Relaxed structures: InAl5AsSb5

Hydrostatic pressure was applied to InAl5AsSb5. The atoms and the lattice relaxed at each pressure.

InAl5AsSb5 (P3m1), relaxed in HSE06 (our DFT code):
{"group": "P3m1", "cell": {"a": 4.357, "c": 21.294}, "sites": [["Al", "1a", 0, 0, 0.3306], ["Al", "1a", 0, 0, 0.8324], ["Al", "1b", "1/3", "2/3", 0.4978], ["Al", "1b", "1/3", "2/3", 0.9998], ["Al", "1c", "2/3", "1/3", 0.6651], ["As", "1a", 0, 0, 0.2152], ["In", "1c", "2/3", "1/3", 0.1743], ["Sb", "1a", 0, 0, 0.707], ["Sb", "1b", "1/3", "2/3", 0.3725], ["Sb", "1b", "1/3", "2/3", 0.8743], ["Sb", "1c", "2/3", "1/3", 0.0414], ["Sb", "1c", "2/3", "1/3", 0.5397]]}

InAl5AsSb5 (P3m1), relaxed in MS1 (VASP):
{"group": "P3m1", "cell": {"a": 4.381, "c": 21.4}, "sites": [["Al", "1a", 0, 0, 0.3302], ["Al", "1a", 0, 0, 0.8326], ["Al", "1b", "1/3", "2/3", 0.0002], ["Al", "1b", "1/3", "2/3", 0.4976], ["Al", "1c", "2/3", "1/3", 0.6651], ["As", "1a", 0, 0, 0.2149], ["In", "1c", "2/3", "1/3", 0.1741], ["Sb", "1a", 0, 0, 0.7071], ["Sb", "1b", "1/3", "2/3", 0.3722], ["Sb", "1b", "1/3", "2/3", 0.8746], ["Sb", "1c", "2/3", "1/3", 0.0417], ["Sb", "1c", "2/3", "1/3", 0.5397]]}

InAl5AsSb5 (P3m1), at 1.5 GPa, relaxed in HSE06 (our DFT code):
{"group": "P3m1", "cell": {"a": 4.32, "c": 21.116}, "sites": [["Al", "1a", 0, 0, 0.3306], ["Al", "1a", 0, 0, 0.8324], ["Al", "1b", "1/3", "2/3", 0.4978], ["Al", "1b", "1/3", "2/3", 0.9998], ["Al", "1c", "2/3", "1/3", 0.6651], ["As", "1a", 0, 0, 0.2151], ["In", "1c", "2/3", "1/3", 0.1743], ["Sb", "1a", 0, 0, 0.7071], ["Sb", "1b", "1/3", "2/3", 0.3725], ["Sb", "1b", "1/3", "2/3", 0.8744], ["Sb", "1c", "2/3", "1/3", 0.0414], ["Sb", "1c", "2/3", "1/3", 0.5398]]}

InAl5AsSb5 (P3m1), at 1.5 GPa, relaxed in PBEsol (our DFT code):
{"group": "P3m1", "cell": {"a": 4.31, "c": 21.053}, "sites": [["Al", "1a", 0, 0, 0.3305], ["Al", "1a", 0, 0, 0.8325], ["Al", "1b", "1/3", "2/3", 0], ["Al", "1b", "1/3", "2/3", 0.4977], ["Al", "1c", "2/3", "1/3", 0.6651], ["As", "1a", 0, 0, 0.2148], ["In", "1c", "2/3", "1/3", 0.1743], ["Sb", "1a", 0, 0, 0.7071], ["Sb", "1b", "1/3", "2/3", 0.3723], ["Sb", "1b", "1/3", "2/3", 0.8745], ["Sb", "1c", "2/3", "1/3", 0.0416], ["Sb", "1c", "2/3", "1/3", 0.5397]]}

InAl5AsSb5 (P3m1), at 1.5 GPa, relaxed in r2SCAN (our DFT code):
{"group": "P3m1", "cell": {"a": 4.325, "c": 21.137}, "sites": [["Al", "1a", 0, 0, 0.3304], ["Al", "1a", 0, 0, 0.8324], ["Al", "1b", "1/3", "2/3", 0.4977], ["Al", "1b", "1/3", "2/3", 0.9999], ["Al", "1c", "2/3", "1/3", 0.6651], ["As", "1a", 0, 0, 0.2152], ["In", "1c", "2/3", "1/3", 0.1743], ["Sb", "1a", 0, 0, 0.7071], ["Sb", "1b", "1/3", "2/3", 0.3724], ["Sb", "1b", "1/3", "2/3", 0.8744], ["Sb", "1c", "2/3", "1/3", 0.0414], ["Sb", "1c", "2/3", "1/3", 0.5397]]}

InAl5AsSb5 (P3m1), at 1.5 GPa, relaxed in MS1 (VASP):
{"group": "P3m1", "cell": {"a": 4.344, "c": 21.215}, "sites": [["Al", "1a", 0, 0, 0.3302], ["Al", "1a", 0, 0, 0.8326], ["Al", "1b", "1/3", "2/3", 0.0003], ["Al", "1b", "1/3", "2/3", 0.4975], ["Al", "1c", "2/3", "1/3", 0.6651], ["As", "1a", 0, 0, 0.2148], ["In", "1c", "2/3", "1/3", 0.1742], ["Sb", "1a", 0, 0, 0.7071], ["Sb", "1b", "1/3", "2/3", 0.3721], ["Sb", "1b", "1/3", "2/3", 0.8746], ["Sb", "1c", "2/3", "1/3", 0.0419], ["Sb", "1c", "2/3", "1/3", 0.5396]]}

InAl5AsSb5 (P3m1), at 1.5 GPa, relaxed in B1WC (VASP):
{"group": "P3m1", "cell": {"a": 4.294, "c": 21.004}, "sites": [["Al", "1a", 0, 0, 0.3302], ["Al", "1a", 0, 0, 0.8326], ["Al", "1b", "1/3", "2/3", 0.0002], ["Al", "1b", "1/3", "2/3", 0.4976], ["Al", "1c", "2/3", "1/3", 0.6651], ["As", "1a", 0, 0, 0.2146], ["In", "1c", "2/3", "1/3", 0.1743], ["Sb", "1a", 0, 0, 0.7072], ["Sb", "1b", "1/3", "2/3", 0.3722], ["Sb", "1b", "1/3", "2/3", 0.8747], ["Sb", "1c", "2/3", "1/3", 0.0419], ["Sb", "1c", "2/3", "1/3", 0.5397]]}

InAl5AsSb5 (P3m1), at 3 GPa, relaxed in HSE06 (our DFT code):
{"group": "P3m1", "cell": {"a": 4.288, "c": 20.957}, "sites": [["Al", "1a", 0, 0, 0.3306], ["Al", "1a", 0, 0, 0.8324], ["Al", "1b", "1/3", "2/3", 0.4978], ["Al", "1b", "1/3", "2/3", 0.9998], ["Al", "1c", "2/3", "1/3", 0.6651], ["As", "1a", 0, 0, 0.215], ["In", "1c", "2/3", "1/3", 0.1742], ["Sb", "1a", 0, 0, 0.7071], ["Sb", "1b", "1/3", "2/3", 0.3725], ["Sb", "1b", "1/3", "2/3", 0.8744], ["Sb", "1c", "2/3", "1/3", 0.0414], ["Sb", "1c", "2/3", "1/3", 0.5398]]}

InAl5AsSb5 (P3m1), at 3 GPa, relaxed in PBEsol (our DFT code):
{"group": "P3m1", "cell": {"a": 4.277, "c": 20.888}, "sites": [["Al", "1a", 0, 0, 0.3305], ["Al", "1a", 0, 0, 0.8325], ["Al", "1b", "1/3", "2/3", 0], ["Al", "1b", "1/3", "2/3", 0.4977], ["Al", "1c", "2/3", "1/3", 0.6651], ["As", "1a", 0, 0, 0.2147], ["In", "1c", "2/3", "1/3", 0.1742], ["Sb", "1a", 0, 0, 0.7071], ["Sb", "1b", "1/3", "2/3", 0.3723], ["Sb", "1b", "1/3", "2/3", 0.8745], ["Sb", "1c", "2/3", "1/3", 0.0416], ["Sb", "1c", "2/3", "1/3", 0.5397]]}

InAl5AsSb5 (P3m1), at 3 GPa, relaxed in r2SCAN (our DFT code):
{"group": "P3m1", "cell": {"a": 4.292, "c": 20.977}, "sites": [["Al", "1a", 0, 0, 0.3304], ["Al", "1a", 0, 0, 0.8324], ["Al", "1b", "1/3", "2/3", 0.4977], ["Al", "1b", "1/3", "2/3", 0.9999], ["Al", "1c", "2/3", "1/3", 0.6651], ["As", "1a", 0, 0, 0.2151], ["In", "1c", "2/3", "1/3", 0.1743], ["Sb", "1a", 0, 0, 0.7071], ["Sb", "1b", "1/3", "2/3", 0.3724], ["Sb", "1b", "1/3", "2/3", 0.8744], ["Sb", "1c", "2/3", "1/3", 0.0414], ["Sb", "1c", "2/3", "1/3", 0.5397]]}

InAl5AsSb5 (P3m1), at 3 GPa, relaxed in MS1 (VASP):
{"group": "P3m1", "cell": {"a": 4.311, "c": 21.049}, "sites": [["Al", "1a", 0, 0, 0.3302], ["Al", "1a", 0, 0, 0.8326], ["Al", "1b", "1/3", "2/3", 0.0004], ["Al", "1b", "1/3", "2/3", 0.4975], ["Al", "1c", "2/3", "1/3", 0.665], ["As", "1a", 0, 0, 0.2148], ["In", "1c", "2/3", "1/3", 0.1744], ["Sb", "1a", 0, 0, 0.707], ["Sb", "1b", "1/3", "2/3", 0.372], ["Sb", "1b", "1/3", "2/3", 0.8747], ["Sb", "1c", "2/3", "1/3", 0.0421], ["Sb", "1c", "2/3", "1/3", 0.5395]]}

InAl5AsSb5 (P3m1), at 3 GPa, relaxed in B1WC (VASP):
{"group": "P3m1", "cell": {"a": 4.263, "c": 20.851}, "sites": [["Al", "1a", 0, 0, 0.3302], ["Al", "1a", 0, 0, 0.8326], ["Al", "1b", "1/3", "2/3", 0.0002], ["Al", "1b", "1/3", "2/3", 0.4976], ["Al", "1c", "2/3", "1/3", 0.6651], ["As", "1a", 0, 0, 0.2146], ["In", "1c", "2/3", "1/3", 0.1743], ["Sb", "1a", 0, 0, 0.7072], ["Sb", "1b", "1/3", "2/3", 0.3722], ["Sb", "1b", "1/3", "2/3", 0.8747], ["Sb", "1c", "2/3", "1/3", 0.0419], ["Sb", "1c", "2/3", "1/3", 0.5397]]}

InAl5AsSb5 (P3m1), at 6 GPa, relaxed in HSE06 (our DFT code):
{"group": "P3m1", "cell": {"a": 4.231, "c": 20.678}, "sites": [["Al", "1a", 0, 0, 0.3306], ["Al", "1a", 0, 0, 0.8324], ["Al", "1b", "1/3", "2/3", 0.4978], ["Al", "1b", "1/3", "2/3", 0.9998], ["Al", "1c", "2/3", "1/3", 0.6651], ["As", "1a", 0, 0, 0.2148], ["In", "1c", "2/3", "1/3", 0.1741], ["Sb", "1a", 0, 0, 0.7071], ["Sb", "1b", "1/3", "2/3", 0.3725], ["Sb", "1b", "1/3", "2/3", 0.8744], ["Sb", "1c", "2/3", "1/3", 0.0414], ["Sb", "1c", "2/3", "1/3", 0.5398]]}

InAl5AsSb5 (P3m1), at 6 GPa, relaxed in PBEsol (our DFT code):
{"group": "P3m1", "cell": {"a": 4.219, "c": 20.601}, "sites": [["Al", "1a", 0, 0, 0.3305], ["Al", "1a", 0, 0, 0.8326], ["Al", "1b", "1/3", "2/3", 0.0001], ["Al", "1b", "1/3", "2/3", 0.4977], ["Al", "1c", "2/3", "1/3", 0.6652], ["As", "1a", 0, 0, 0.2146], ["In", "1c", "2/3", "1/3", 0.1742], ["Sb", "1a", 0, 0, 0.7071], ["Sb", "1b", "1/3", "2/3", 0.3723], ["Sb", "1b", "1/3", "2/3", 0.8746], ["Sb", "1c", "2/3", "1/3", 0.0416], ["Sb", "1c", "2/3", "1/3", 0.5397]]}

InAl5AsSb5 (P3m1), at 6 GPa, relaxed in r2SCAN (our DFT code):
{"group": "P3m1", "cell": {"a": 4.235, "c": 20.697}, "sites": [["Al", "1a", 0, 0, 0.3305], ["Al", "1a", 0, 0, 0.8325], ["Al", "1b", "1/3", "2/3", 0.4977], ["Al", "1b", "1/3", "2/3", 0], ["Al", "1c", "2/3", "1/3", 0.6651], ["As", "1a", 0, 0, 0.2149], ["In", "1c", "2/3", "1/3", 0.1742], ["Sb", "1a", 0, 0, 0.7071], ["Sb", "1b", "1/3", "2/3", 0.3724], ["Sb", "1b", "1/3", "2/3", 0.8745], ["Sb", "1c", "2/3", "1/3", 0.0414], ["Sb", "1c", "2/3", "1/3", 0.5397]]}

InAl5AsSb5 (P3m1), at 6 GPa, relaxed in MS1 (VASP):
{"group": "P3m1", "cell": {"a": 4.252, "c": 20.765}, "sites": [["Al", "1a", 0, 0, 0.33], ["Al", "1a", 0, 0, 0.8327], ["Al", "1b", "1/3", "2/3", 0.0005], ["Al", "1b", "1/3", "2/3", 0.4973], ["Al", "1c", "2/3", "1/3", 0.665], ["As", "1a", 0, 0, 0.2145], ["In", "1c", "2/3", "1/3", 0.1744], ["Sb", "1a", 0, 0, 0.7071], ["Sb", "1b", "1/3", "2/3", 0.3719], ["Sb", "1b", "1/3", "2/3", 0.8749], ["Sb", "1c", "2/3", "1/3", 0.0422], ["Sb", "1c", "2/3", "1/3", 0.5394]]}

InAl5AsSb5 (P3m1), at 6 GPa, relaxed in B1WC (VASP):
{"group": "P3m1", "cell": {"a": 4.208, "c": 20.584}, "sites": [["Al", "1a", 0, 0, 0.3302], ["Al", "1a", 0, 0, 0.8326], ["Al", "1b", "1/3", "2/3", 0.0002], ["Al", "1b", "1/3", "2/3", 0.4976], ["Al", "1c", "2/3", "1/3", 0.6651], ["As", "1a", 0, 0, 0.2144], ["In", "1c", "2/3", "1/3", 0.1742], ["Sb", "1a", 0, 0, 0.7072], ["Sb", "1b", "1/3", "2/3", 0.3722], ["Sb", "1b", "1/3", "2/3", 0.8747], ["Sb", "1c", "2/3", "1/3", 0.0419], ["Sb", "1c", "2/3", "1/3", 0.5397]]}
